Relaxed structures: InAlN2

In InAlN2, every Al atom was replaced by B, Sc or Ga. Each began in the structure of InAlN2, and the atoms and the lattice relaxed within its symmetry.

InAlN2 (P3m1), relaxed in revPBE (GPAW):
{"group": "P3m1", "cell": {"a": 3.354, "c": 5.521}, "sites": [["Al", "1b", "1/3", "2/3", 0.9954], ["In", "1c", "2/3", "1/3", 0.4959], ["N", "1b", "1/3", "2/3", 0.6531], ["N", "1c", "2/3", "1/3", 0.0957]]}

InBN2 (P3m1), unstable to distortion according to a learned potential, relaxed in revPBE (GPAW):
{"group": "P3m1", "cell": {"a": 3.096, "c": 5.231}, "sites": [["B", "1b", "1/3", "2/3", 0.9751], ["In", "1c", "2/3", "1/3", 0.4891], ["N", "1b", "1/3", "2/3", 0.6958], ["N", "1c", "2/3", "1/3", 0.08]]}

InScN2 (P3m1), relaxed in revPBE (GPAW):
{"group": "P3m1", "cell": {"a": 3.576, "c": 5.583}, "sites": [["In", "1c", "2/3", "1/3", 0.5004], ["N", "1b", "1/3", "2/3", 0.6277], ["N", "1c", "2/3", "1/3", 0.1045], ["Sc", "1b", "1/3", "2/3", 0.0073]]}

InGaN2 (P3m1), held on the lattice of InAlN2, relaxed in PBE (VASP):
{"group": "P3m1", "cell": {"a": 3.336, "c": 5.5}, "sites": [["Ga", "1b", "1/3", "2/3", 0.9955], ["In", "1c", "2/3", "1/3", 0.4955], ["N", "1b", "1/3", "2/3", 0.6466], ["N", "1c", "2/3", "1/3", 0.1023]]}

InGaN2 (P3m1), held on the lattice of InAlN2, relaxed in revPBE (GPAW):
{"group": "P3m1", "cell": {"a": 3.354, "c": 5.521}, "sites": [["Ga", "1b", "1/3", "2/3", 0.9964], ["In", "1c", "2/3", "1/3", 0.4963], ["N", "1b", "1/3", "2/3", 0.6425], ["N", "1c", "2/3", "1/3", 0.1049]]}
